Relaxed structures: MnS

In MnS, one Mn atom in 14 was replaced by Ga or Sb. All runs used one cell of 28 atoms, in which the atoms and the lattice relaxed.

Ga substituting for Mn in MnS (R-3m), 1 in 14, spin-polarized, relaxed in r2SCAN (VASP):
{"group": "R-3", "cell": {"a": 9.662, "c": 17.918}, "sites": [["Ga", "3a", 0, 0, 0], ["Mn", "3b", 0, 0, 0.5], ["Mn", "18f", 0.0482, 0.8092, 0.6667], ["Mn", "18f", 0.0483, 0.8096, 0.1674], ["S", "6c", 0, 0, 0.2504], ["S", "18f", 0.0476, 0.8095, 0.4166], ["S", "18f", 0.0476, 0.8092, 0.9154]]}

Ga substituting for Mn in MnS (R-3m), 1 in 14, spin-polarized, relaxed in PBE (VASP):
{"group": "R-3", "cell": {"a": 9.611, "c": 17.786}, "sites": [["Ga", "3a", 0, 0, 0], ["Mn", "3b", 0, 0, 0.5], ["Mn", "18f", 0.0482, 0.2394, 0.6668], ["Mn", "18f", 0.0497, 0.2394, 0.1683], ["S", "6c", 0, 0, 0.2507], ["S", "18f", 0.0466, 0.2375, 0.4163], ["S", "18f", 0.0476, 0.2394, 0.9146]]}

Sb substituting for Mn in MnS (R-3m), 1 in 14, spin-polarized, relaxed in r2SCAN (VASP):
{"group": "R-3", "cell": {"a": 9.813, "c": 17.784}, "sites": [["Mn", "3b", 0, 0, 0.5], ["Mn", "18f", 0.0418, 0.8099, 0.6672], ["Mn", "18f", 0.0544, 0.8176, 0.1649], ["S", "6c", 0, 0, 0.2477], ["S", "18f", 0.0433, 0.8076, 0.4165], ["S", "18f", 0.0521, 0.7955, 0.9147], ["Sb", "3a", 0, 0, 0]]}

Sb substituting for Mn in MnS (R-3m), 1 in 14, spin-polarized, relaxed in PBE (VASP):
{"group": "R-3", "cell": {"a": 9.683, "c": 17.869}, "sites": [["Mn", "3b", 0, 0, 0.5], ["Mn", "18f", 0.0409, 0.2323, 0.6663], ["Mn", "18f", 0.0595, 0.2415, 0.1676], ["S", "6c", 0, 0, 0.2494], ["S", "18f", 0.0429, 0.236, 0.4162], ["S", "18f", 0.0519, 0.2501, 0.914], ["Sb", "3a", 0, 0, 0]]}
